Relaxed structures: V8SO15

A second S atom was put on O sites at different distances from the first, in S-doped VO2. All runs used one cell of 24 atoms, in which the atoms and the lattice relaxed.

V8SO15 (Imm2), spin-polarized, relaxed in PBEsol:
{"group": "Imm2", "cell": {"a": 6.36, "b": 11.412, "c": 6.677}, "sites": [["O", "2a", 0, 0, 0.1785], ["O", "2b", 0, 0.5, 0.202], ["O", "2b", 0, 0.5, 0.8072], ["O", "4d", 0, 0.2475, 0.8017], ["O", "4d", 0, 0.2593, 0.2107], ["O", "8e", 0.1989, 0.3738, 0.5167], ["O", "8e", 0.2003, 0.1262, 0.4857], ["S", "2a", 0, 0, 0.7843], ["V", "2a", 0, 0, 0.443], ["V", "2b", 0, 0.5, 0.5313], ["V", "4d", 0, 0.145, 0.0019], ["V", "4d", 0, 0.2509, 0.4957], ["V", "4d", 0, 0.379, 0.0122]]}

V8SO15 (Imm2), spin-polarized, relaxed in r2SCAN (doubtful: it relaxed to a cell whose proportions differ from the given one's by over 8%):
{"group": "Imm2", "cell": {"a": 6.234, "b": 11.52, "c": 7.345}, "sites": [["O", "2a", 0, 0, 0.1906], ["O", "2b", 0, 0.5, 0.1891], ["O", "2b", 0, 0.5, 0.8194], ["O", "4d", 0, 0.2465, 0.8438], ["O", "4d", 0, 0.2585, 0.2023], ["O", "8e", 0.1911, 0.3732, 0.5228], ["O", "8e", 0.1937, 0.1265, 0.4817], ["S", "2a", 0, 0, 0.7859], ["V", "2a", 0, 0, 0.4227], ["V", "2b", 0, 0.5, 0.5816], ["V", "4d", 0, 0.1385, 0.991], ["V", "4d", 0, 0.2532, 0.4399], ["V", "4d", 0, 0.3853, 0.0195]]}

V4SO7 (Imm2), close pair, spin-polarized, relaxed in PBEsol:
{"group": "Imm2", "cell": {"a": 6.307, "b": 11.618, "c": 6.874}, "sites": [["O", "2b", 0, 0.5, 0.2066], ["O", "2b", 0, 0.5, 0.7934], ["O", "4d", 0, 0.2555, 0.2077], ["O", "4d", 0, 0.2555, 0.7923], ["O", "8e", 0.1983, 0.3697, 0.5], ["O", "8e", 0.2046, 0.1274, 0.5], ["S", "2a", 0, 0, 0.1878], ["S", "2a", 0, 0, 0.8122], ["V", "2a", 0, 0, 0.5], ["V", "2b", 0, 0.5, 0.5], ["V", "4d", 0, 0.1648, 0], ["V", "4d", 0, 0.2514, 0.4999], ["V", "4d", 0, 0.3944, 0]]}

V4SO7 (Imm2), close pair, spin-polarized, relaxed in r2SCAN:
{"group": "Imm2", "cell": {"a": 6.315, "b": 11.787, "c": 6.92}, "sites": [["O", "2b", 0, 0.5, 0.2059], ["O", "2b", 0, 0.5, 0.795], ["O", "4d", 0, 0.255, 0.7968], ["O", "4d", 0, 0.2551, 0.2035], ["O", "8e", 0.1994, 0.3642, 0.5002], ["O", "8e", 0.2053, 0.1258, 0.5001], ["S", "2a", 0, 0, 0.187], ["S", "2a", 0, 0, 0.813], ["V", "2a", 0, 0, 0.4999], ["V", "2b", 0, 0.5, 0.5007], ["V", "4d", 0, 0.1652, 0.9996], ["V", "4d", 0, 0.2515, 0.4986], ["V", "4d", 0, 0.3962, 0.0004]]}

V4SO7 (Imm2), middle pair, spin-polarized, relaxed in PBEsol:
{"group": "Imm2", "cell": {"a": 6.286, "b": 11.433, "c": 7.297}, "sites": [["O", "2a", 0, 0, 0.8102], ["O", "2b", 0, 0.5, 0.1819], ["O", "4d", 0, 0.244, 0.1602], ["O", "4d", 0, 0.2544, 0.7988], ["O", "8e", 0.1927, 0.3711, 0.4746], ["O", "8e", 0.1955, 0.1273, 0.5215], ["S", "2a", 0, 0, 0.2203], ["S", "2b", 0, 0.5, 0.7678], ["V", "2a", 0, 0, 0.5683], ["V", "2b", 0, 0.5, 0.4303], ["V", "4d", 0, 0.1341, 0.0016], ["V", "4d", 0, 0.2501, 0.5579], ["V", "4d", 0, 0.3769, 0.9999]]}

V4SO7 (Imm2), middle pair, spin-polarized, relaxed in r2SCAN:
{"group": "Imm2", "cell": {"a": 6.22, "b": 11.666, "c": 7.433}, "sites": [["O", "2a", 0, 0, 0.8105], ["O", "2b", 0, 0.5, 0.18], ["O", "4d", 0, 0.2422, 0.157], ["O", "4d", 0, 0.2558, 0.8012], ["O", "8e", 0.1917, 0.3709, 0.4724], ["O", "8e", 0.1926, 0.1268, 0.524], ["S", "2a", 0, 0, 0.2126], ["S", "2b", 0, 0.5, 0.7664], ["V", "2a", 0, 0, 0.5802], ["V", "2b", 0, 0.5, 0.4191], ["V", "4d", 0, 0.1375, 0.0058], ["V", "4d", 0, 0.2529, 0.5647], ["V", "4d", 0, 0.3782, 0.9943]]}

V4SO7 (Cm), far pair, spin-polarized, relaxed in PBEsol:
{"group": "Cm", "cell": {"a": 13.433, "b": 6.299, "c": 7.521, "beta": 123.07}, "sites": [["O", "2a", 0.2484, 0, 0.1164], ["O", "2a", 0.2541, 0.5, 0.5615], ["O", "2a", 0.2652, 0, 0.466], ["O", "2a", 0.4911, 0, 0.2975], ["O", "2a", 0.4962, 0.5, 0.1834], ["O", "2a", 0.4992, 0, 0.662], ["O", "4b", 0.12, 0.3005, 0.1557], ["O", "4b", 0.1274, 0.1986, 0.589], ["O", "4b", 0.3723, 0.1904, 0.8769], ["O", "4b", 0.3769, 0.3106, 0.3725], ["S", "2a", 0.0061, 0, 0.7785], ["S", "2a", 0.2381, 0.5, 0.9659], ["V", "2a", 0.1196, 0, 0.1095], ["V", "2a", 0.1334, 0.5, 0.6289], ["V", "2a", 0.2486, 0.5, 0.3096], ["V", "2a", 0.2529, 0, 0.6763], ["V", "2a", 0.3663, 0.5, 0.8662], ["V", "2a", 0.3901, 0, 0.394], ["V", "2a", 0.4978, 0, 0.0714], ["V", "2a", 0.4999, 0.5, 0.4248]]}

V4SO7 (Cm), far pair, spin-polarized, relaxed in r2SCAN (doubtful):
{"group": "Cm", "cell": {"a": 13.768, "b": 6.218, "c": 7.673, "beta": 122.73}, "sites": [["O", "2a", 0.0015, 0.5, 0.3514], ["O", "2a", 0.0074, 0, 0.8222], ["O", "2a", 0.0117, 0.5, 0.702], ["O", "2a", 0.2359, 0.5, 0.5399], ["O", "2a", 0.2435, 0, 0.4328], ["O", "2a", 0.2525, 0.5, 0.8907], ["O", "4b", 0.1257, 0.1878, 0.6282], ["O", "4b", 0.1258, 0.3114, 0.1237], ["O", "4b", 0.3748, 0.3072, 0.4203], ["O", "4b", 0.3771, 0.1972, 0.8348], ["S", "2a", 0.2666, 0, 0.0457], ["S", "2a", 0.4877, 0.5, 0.2077], ["V", "2a", 0.0032, 0, 0.5897], ["V", "2a", 0.0056, 0.5, 0.9206], ["V", "2a", 0.1151, 0.5, 0.5984], ["V", "2a", 0.1284, 0, 0.1235], ["V", "2a", 0.2463, 0.5, 0.3281], ["V", "2a", 0.2468, 0, 0.6692], ["V", "2a", 0.3695, 0, 0.377], ["V", "2a", 0.3715, 0.5, 0.8868]]}

VO2 (Imma), spin-polarized, relaxed in PBEsol:
{"group": "Imma", "cell": {"a": 6.414, "b": 11.214, "c": 6.414}, "sites": [["O", "4e", 0, 0.25, 0.201], ["O", "4e", 0, 0.25, 0.799], ["O", "8h", 0, 0, 0.201], ["O", "16j", 0.201, 0.125, 0.5], ["V", "4b", 0, 0, 0.5], ["V", "4e", 0, 0.25, 0.4999], ["V", "8h", 0, 0.125, 0.9999]]}

VO2 (started in Imma), spin-polarized, relaxed in r2SCAN:
{"group": "P4_2/mnm", "cell": {"a": 4.54, "c": 2.83}, "sites": [["O", "4f", 0.1998, 0.1998, 0], ["V", "2b", 0, 0, 0.5]]}
